Relaxed structures: FePt3

A uniaxial stress strained FePt3 along [110]. Positive strain is tensile. The atoms and the rest of the lattice relaxed, so that the only stress is the imposed one.

FePt3 (Pm-3m), -1.5% uniaxial strain along [110], spin-polarized, not the ground state, relaxed in r2SCAN (our DFT code):
{"group": "Cmmm", "cell": {"a": 5.418, "b": 5.506, "c": 3.924}, "sites": [["Fe", "2a", 0, 0, 0], ["Pt", "2b", 0, 0.5, 0], ["Pt", "4f", 0.25, 0.25, 0.5]]}

FePt3 (Pm-3m), -1.5% uniaxial strain along [110], spin-polarized, not the ground state, relaxed in PBEsol (our DFT code):
{"group": "Cmmm", "cell": {"a": 5.375, "b": 5.468, "c": 3.886}, "sites": [["Fe", "2a", 0, 0, 0], ["Pt", "2b", 0, 0.5, 0], ["Pt", "4f", 0.25, 0.25, 0.5]]}

FePt3 (Pm-3m), -1.5% uniaxial strain along [110], spin-polarized, not the ground state, relaxed in mBEEF (VASP):
{"group": "Cmmm", "cell": {"a": 5.347, "b": 5.439, "c": 3.87}, "sites": [["Fe", "2a", 0, 0, 0], ["Pt", "2b", 0, 0.5, 0], ["Pt", "4f", 0.25, 0.25, 0.5]]}

FePt3 (Pm-3m), -1.5% uniaxial strain along [110], spin-polarized, not the ground state, relaxed in HSE06 (our DFT code):
{"group": "Cmmm", "cell": {"a": 5.421, "b": 5.508, "c": 3.923}, "sites": [["Fe", "2a", 0, 0, 0], ["Pt", "2b", 0, 0.5, 0], ["Pt", "4f", 0.25, 0.25, 0.5]]}

FePt3 (Pm-3m), +1.5% uniaxial strain along [110], spin-polarized, not the ground state, relaxed in r2SCAN (our DFT code):
{"group": "Cmmm", "cell": {"a": 5.494, "b": 5.583, "c": 3.855}, "sites": [["Fe", "2a", 0, 0, 0], ["Pt", "2b", 0, 0.5, 0], ["Pt", "4f", 0.25, 0.25, 0.5]]}

FePt3 (Pm-3m), +1.5% uniaxial strain along [110], spin-polarized, not the ground state, relaxed in PBEsol (our DFT code):
{"group": "Cmmm", "cell": {"a": 5.445, "b": 5.538, "c": 3.829}, "sites": [["Fe", "2a", 0, 0, 0], ["Pt", "2b", 0, 0.5, 0], ["Pt", "4f", 0.25, 0.25, 0.5]]}

FePt3 (Pm-3m), +1.5% uniaxial strain along [110], spin-polarized, not the ground state, relaxed in mBEEF (VASP):
{"group": "Cmmm", "cell": {"a": 5.42, "b": 5.51, "c": 3.806}, "sites": [["Fe", "2a", 0, 0, 0], ["Pt", "2b", 0, 0.5, 0], ["Pt", "4f", 0.25, 0.25, 0.5]]}

FePt3 (Pm-3m), +1.5% uniaxial strain along [110], spin-polarized, not the ground state, relaxed in HSE06 (our DFT code):
{"group": "Cmmm", "cell": {"a": 5.496, "b": 5.586, "c": 3.862}, "sites": [["Fe", "2a", 0, 0, 0], ["Pt", "2b", 0, 0.5, 0], ["Pt", "4f", 0.25, 0.25, 0.5]]}

FePt3 (Pm-3m), +3% uniaxial strain along [110], spin-polarized, not the ground state, relaxed in r2SCAN (our DFT code):
{"group": "Cmmm", "cell": {"a": 5.484, "b": 5.665, "c": 3.822}, "sites": [["Fe", "2a", 0, 0, 0], ["Pt", "2b", 0, 0.5, 0], ["Pt", "4f", 0.25, 0.25, 0.5]]}

FePt3 (Pm-3m), +3% uniaxial strain along [110], spin-polarized, not the ground state, relaxed in PBEsol (our DFT code):
{"group": "Cmmm", "cell": {"a": 5.434, "b": 5.62, "c": 3.798}, "sites": [["Fe", "2a", 0, 0, 0], ["Pt", "2b", 0, 0.5, 0], ["Pt", "4f", 0.25, 0.25, 0.5]]}

FePt3 (Pm-3m), +3% uniaxial strain along [110], spin-polarized, not the ground state, relaxed in mBEEF (VASP):
{"group": "Cmmm", "cell": {"a": 5.41, "b": 5.592, "c": 3.774}, "sites": [["Fe", "2a", 0, 0, 0], ["Pt", "2b", 0, 0.5, 0], ["Pt", "4f", 0.25, 0.25, 0.5]]}

FePt3 (Pm-3m), +3% uniaxial strain along [110], spin-polarized, not the ground state, relaxed in HSE06 (our DFT code):
{"group": "Cmmm", "cell": {"a": 5.492, "b": 5.669, "c": 3.827}, "sites": [["Fe", "2a", 0, 0, 0], ["Pt", "2b", 0, 0.5, 0], ["Pt", "4f", 0.25, 0.25, 0.5]]}

FePt3 (Pm-3m), +3% uniaxial strain along [110], other dimensions held, spin-polarized, not the ground state, relaxed in r2SCAN (our DFT code):
{"group": "Cmmm", "cell": {"a": 5.5, "b": 5.665, "c": 3.889}, "sites": [["Fe", "2a", 0, 0, 0], ["Pt", "2b", 0, 0.5, 0], ["Pt", "4f", 0.25, 0.25, 0.5]]}

FePt3 (Pm-3m), +3% uniaxial strain along [110], other dimensions held, spin-polarized, not the ground state, relaxed in PBEsol (our DFT code):
{"group": "Cmmm", "cell": {"a": 5.457, "b": 5.62, "c": 3.858}, "sites": [["Fe", "2a", 0, 0, 0], ["Pt", "2b", 0, 0.5, 0], ["Pt", "4f", 0.25, 0.25, 0.5]]}

FePt3 (Pm-3m), +3% uniaxial strain along [110], other dimensions held, spin-polarized, not the ground state, relaxed in mBEEF (VASP):
{"group": "Cmmm", "cell": {"a": 5.429, "b": 5.592, "c": 3.839}, "sites": [["Fe", "2a", 0, 0, 0], ["Pt", "2b", 0, 0.5, 0], ["Pt", "4f", 0.25, 0.25, 0.5]]}

FePt3 (Pm-3m), +3% uniaxial strain along [110], other dimensions held, spin-polarized, not the ground state, relaxed in HSE06 (our DFT code):
{"group": "Cmmm", "cell": {"a": 5.503, "b": 5.669, "c": 3.892}, "sites": [["Fe", "2a", 0, 0, 0], ["Pt", "2b", 0, 0.5, 0], ["Pt", "4f", 0.25, 0.25, 0.5]]}
